Relaxed structures: CsRbK2Cl4

One point defect at a time was put into CsRbK2Cl4: Cl vacancy (next to 1 Cs, 3 K and 2 Rb); K vacancy (site 2 of 2); Rb-on-Cs antisite. The perfect cell has 32 atoms. Its lattice was held, and the atoms relaxed.

CsRbK2Cl4 (P2/m), relaxed in vdW-DF3-opt2 (Quantum ESPRESSO):
{"group": "P2/m", "cell": {"a": 7.909, "b": 4.556, "c": 7.966, "beta": 109.26}, "sites": [["Cl", "2m", 0.251, 0, 0.7319], ["Cl", "2n", 0.2652, 0.5, 0.2741], ["Cs", "1a", 0, 0, 0], ["K", "1f", 0, 0.5, 0.5], ["K", "1g", 0.5, 0, 0.5], ["Rb", "1e", 0.5, 0.5, 0]]}

CsRbK2Cl4 (P2/m), relaxed in r2SCAN+D3(BJ)-ATM (our DFT code):
{"group": "P2/m", "cell": {"a": 7.953, "b": 4.58, "c": 8.027, "beta": 109.21}, "sites": [["Cl", "2m", 0.2512, 0, 0.7317], ["Cl", "2n", 0.2657, 0.5, 0.2748], ["Cs", "1a", 0, 0, 0], ["K", "1f", 0, 0.5, 0.5], ["K", "1g", 0.5, 0, 0.5], ["Rb", "1e", 0.5, 0.5, 0]]}

A neutral Cl vacancy (next to 1 Cs, 3 K and 2 Rb) in CsRbK2Cl4 (P2/m), 32-atom cell, spin-polarized, relaxed in r2SCAN (our DFT code):
31
Lattice="-5.3443 0 -7.6255 8.0085 9.2285 0.003 8.0085 -9.2285 0.003" pbc="T T T"
Rb 6.689 -2.345 -7.59
Cs 10.664 0 -7.617
Rb 6.689 2.345 -7.59
Cl 7.945 -4.651 -5.579
Cl -0.052 0 -5.589
Cl 7.954 0 -5.559
Cl 7.945 4.651 -5.579
Cl 4.053 -6.922 -5.529
Cl 4.059 -2.311 -5.523
Cl 4.059 2.311 -5.523
Cl 4.053 6.922 -5.529
K 5.329 -4.621 -3.805
K 9.306 -2.373 -3.842
K 1.339 -2.292 -3.81
K -2.656 0 -3.816
K 5.335 0 -3.81
K 1.339 2.292 -3.81
K 9.306 2.373 -3.842
K 5.329 4.621 -3.805
Cl 6.624 -6.916 -2.089
Cl 6.605 -2.311 -2.091
Cl 6.605 2.311 -2.091
Cl 6.624 6.916 -2.089
Cl 2.725 -4.595 -2.043
Cl 2.721 0 -2.041
Cl 2.725 4.595 -2.043
Cs 8.016 -4.603 0
Rb 4 -2.292 -0.003
Cs 8.034 0 -0.014
Rb 4 2.292 -0.003
Cs 8.016 4.603 0

A neutral Cl vacancy (next to 1 Cs, 3 K and 2 Rb) in CsRbK2Cl4 (P2/m), 32-atom cell, spin-polarized, relaxed in PBEsol (our DFT code):
31
Lattice="-5.2928 0 -7.5269 7.933 9.1464 0.0018 7.933 -9.1464 0.0018" pbc="T T T"
Rb 6.629 -2.327 -7.488
Cs 10.561 0 -7.519
Rb 6.629 2.327 -7.488
Cl 4.008 -6.863 -5.471
Cl 7.875 -4.613 -5.518
Cl 4.018 -2.288 -5.47
Cl -0.04 0 -5.531
Cl 7.884 0 -5.497
Cl 4.018 2.288 -5.47
Cl 7.875 4.613 -5.518
Cl 4.008 6.863 -5.471
K 5.277 -4.582 -3.756
K 9.216 -2.359 -3.799
K 1.327 -2.272 -3.76
K -2.618 0 -3.777
K 5.287 0 -3.762
K 1.327 2.272 -3.76
K 9.216 2.359 -3.799
K 5.277 4.582 -3.756
Cl 6.553 -2.289 -2.05
Cl 6.553 2.289 -2.05
Cl 6.561 -6.856 -2.047
Cl 2.694 -4.56 -2.005
Cl 2.689 0 -2.004
Cl 2.694 4.56 -2.005
Cl 6.561 6.856 -2.047
Cs 7.94 -4.563 -0.001
Rb 3.962 -2.273 -0.006
Cs 7.952 0 -0.011
Rb 3.962 2.273 -0.006
Cs 7.94 4.563 -0.001

A neutral Cl vacancy (next to 1 Cs, 3 K and 2 Rb) in CsRbK2Cl4 (P2/m), 32-atom cell, spin-polarized, relaxed in r2SCAN+D3(BJ)-ATM (our DFT code):
31
Lattice="-5.3082 0 -7.5825 7.9528 9.1601 0.0041 7.9528 -9.1601 0.0041" pbc="T T T"
Rb 6.638 -2.321 -7.552
Cs 10.589 0 -7.573
Rb 6.638 2.321 -7.552
Cl -0.05 0 -5.555
Cl 4.024 -6.871 -5.492
Cl 7.888 -4.61 -5.542
Cl 4.03 -2.292 -5.489
Cl 7.896 0 -5.523
Cl 4.03 2.292 -5.489
Cl 7.888 4.61 -5.542
Cl 4.024 6.871 -5.492
K 5.293 -4.585 -3.785
K 1.328 -2.275 -3.79
K 9.246 -2.346 -3.81
K -2.647 0 -3.789
K 5.295 0 -3.787
K 1.328 2.275 -3.79
K 9.246 2.346 -3.81
K 5.293 4.585 -3.785
Cl 6.576 -6.864 -2.082
Cl 6.557 -2.294 -2.081
Cl 6.557 2.294 -2.081
Cl 6.576 6.864 -2.082
Cl 2.707 -4.561 -2.033
Cl 2.702 0 -2.031
Cl 2.707 4.561 -2.033
Cs 7.958 -4.571 0.002
Rb 3.973 -2.276 0
Cs 7.988 0 -0.023
Rb 3.973 2.276 0
Cs 7.958 4.571 0.002

A neutral K vacancy (site 2 of 2) in CsRbK2Cl4 (P2/m), 32-atom cell, spin-polarized, relaxed in r2SCAN (our DFT code):
{"group": "C2/m", "cell": {"a": 16.017, "b": 18.457, "c": 9.312, "beta": 125.05}, "sites": [["Cl", "4i", 0.2403, 0.5, 0.7327], ["Cl", "4i", 0.2495, 0.5, 0.2617], ["Cl", "8j", 0.0037, 0.3764, 0.2769], ["Cl", "8j", 0.0056, 0.1328, 0.2623], ["Cl", "8j", 0.2403, 0.2496, 0.7324], ["Cs", "2a", 0, 0, 0], ["Cs", "2b", 0, 0.5, 0], ["Cs", "4g", 0, 0.2575, 0], ["K", "2d", 0, 0.5, 0.5], ["K", "4h", 0, 0.2492, 0.5], ["K", "8j", 0.248, 0.1253, 0.4961], ["Rb", "8j", 0.2462, 0.1245, 0.9955]]}

A neutral K vacancy (site 2 of 2) in CsRbK2Cl4 (P2/m), 32-atom cell, spin-polarized, relaxed in PBEsol (our DFT code):
{"group": "C2/m", "cell": {"a": 15.866, "b": 18.293, "c": 9.202, "beta": 125.13}, "sites": [["Cl", "4i", 0.2409, 0.5, 0.7342], ["Cl", "4i", 0.2477, 0.5, 0.2592], ["Cl", "8j", 0.0029, 0.3763, 0.2746], ["Cl", "8j", 0.006, 0.1331, 0.2597], ["Cl", "8j", 0.2411, 0.2495, 0.7341], ["Cs", "2a", 0, 0, 0], ["Cs", "2b", 0, 0.5, 0], ["Cs", "4g", 0, 0.2575, 0], ["K", "2d", 0, 0.5, 0.5], ["K", "4h", 0, 0.2486, 0.5], ["K", "8j", 0.248, 0.1253, 0.4959], ["Rb", "8j", 0.2452, 0.1244, 0.9945]]}

A neutral K vacancy (site 2 of 2) in CsRbK2Cl4 (P2/m), 32-atom cell, spin-polarized, relaxed in r2SCAN+D3(BJ)-ATM (our DFT code):
{"group": "C2/m", "cell": {"a": 15.906, "b": 18.32, "c": 9.256, "beta": 125.02}, "sites": [["Cl", "4i", 0.2396, 0.5, 0.7319], ["Cl", "4i", 0.2487, 0, 0.7365], ["Cl", "8j", 0.0032, 0.376, 0.2756], ["Cl", "8j", 0.0069, 0.1311, 0.268], ["Cl", "8j", 0.2404, 0.2502, 0.7326], ["Cs", "2a", 0, 0, 0], ["Cs", "2b", 0, 0.5, 0], ["Cs", "4g", 0, 0.2554, 0], ["K", "2d", 0, 0.5, 0.5], ["K", "4h", 0, 0.2495, 0.5], ["K", "8j", 0.249, 0.1251, 0.4978], ["Rb", "8j", 0.2456, 0.1241, 0.994]]}

A neutral Rb-on-Cs antisite in CsRbK2Cl4 (P2/m), 32-atom cell, relaxed in r2SCAN (our DFT code):
{"group": "C2/m", "cell": {"a": 16.017, "b": 18.457, "c": 9.312, "beta": 125.05}, "sites": [["Cl", "4i", 0.2408, 0, 0.7325], ["Cl", "4i", 0.2474, 0.5, 0.7394], ["Cl", "8j", 0.004, 0.1213, 0.266], ["Cl", "8j", 0.0047, 0.3747, 0.2763], ["Cl", "8j", 0.2397, 0.2488, 0.7312], ["Cs", "2b", 0, 0.5, 0], ["Cs", "4g", 0, 0.2502, 0], ["K", "2c", 0, 0, 0.5], ["K", "2d", 0, 0.5, 0.5], ["K", "4h", 0, 0.2471, 0.5], ["K", "8j", 0.249, 0.1244, 0.4974], ["Rb", "2a", 0, 0, 0], ["Rb", "8j", 0.2496, 0.1246, 0.0011]]}

A neutral Rb-on-Cs antisite in CsRbK2Cl4 (P2/m), 32-atom cell, relaxed in PBEsol (our DFT code):
{"group": "C2/m", "cell": {"a": 15.866, "b": 18.293, "c": 9.202, "beta": 125.13}, "sites": [["Cl", "4i", 0.2416, 0, 0.734], ["Cl", "4i", 0.2476, 0.5, 0.7402], ["Cl", "8j", 0.0038, 0.1216, 0.2648], ["Cl", "8j", 0.0042, 0.3747, 0.2739], ["Cl", "8j", 0.2405, 0.249, 0.7327], ["Cs", "2b", 0, 0.5, 0], ["Cs", "4g", 0, 0.2501, 0], ["K", "2c", 0, 0, 0.5], ["K", "2d", 0, 0.5, 0.5], ["K", "4h", 0, 0.2475, 0.5], ["K", "8j", 0.2491, 0.1244, 0.4976], ["Rb", "2a", 0, 0, 0], ["Rb", "8j", 0.2495, 0.1246, 0.0009]]}

A neutral Rb-on-Cs antisite in CsRbK2Cl4 (P2/m), 32-atom cell, relaxed in vdW-DF3-opt2 (Quantum ESPRESSO):
{"group": "C2/m", "cell": {"a": 15.817, "b": 18.224, "c": 9.19, "beta": 125.08}, "sites": [["Cl", "4i", 0.2409, 0, 0.7324], ["Cl", "4i", 0.247, 0.5, 0.7388], ["Cl", "8j", 0.004, 0.1214, 0.266], ["Cl", "8j", 0.0047, 0.3745, 0.2762], ["Cl", "8j", 0.2398, 0.2489, 0.7312], ["Cs", "2b", 0, 0.5, 0], ["Cs", "4g", 0, 0.2502, 0], ["K", "2c", 0, 0, 0.5], ["K", "2d", 0, 0.5, 0.5], ["K", "4h", 0, 0.2468, 0.5], ["K", "8j", 0.2491, 0.1245, 0.4976], ["Rb", "2a", 0, 0, 0], ["Rb", "8j", 0.2498, 0.1247, 0.0013]]}

A neutral Rb-on-Cs antisite in CsRbK2Cl4 (P2/m), 32-atom cell, relaxed in r2SCAN+D3(BJ)-ATM (our DFT code):
{"group": "C2/m", "cell": {"a": 15.906, "b": 18.32, "c": 9.256, "beta": 125.02}, "sites": [["Cl", "4i", 0.2406, 0, 0.732], ["Cl", "4i", 0.2471, 0.5, 0.7391], ["Cl", "8j", 0.0041, 0.1212, 0.2663], ["Cl", "8j", 0.0048, 0.3746, 0.277], ["Cl", "8j", 0.2395, 0.2488, 0.7308], ["Cs", "2b", 0, 0.5, 0], ["Cs", "4g", 0, 0.2503, 0], ["K", "2c", 0, 0, 0.5], ["K", "2d", 0, 0.5, 0.5], ["K", "4h", 0, 0.2468, 0.5], ["K", "8j", 0.2491, 0.1245, 0.4973], ["Rb", "2a", 0, 0, 0], ["Rb", "8j", 0.2497, 0.1247, 0.0012]]}
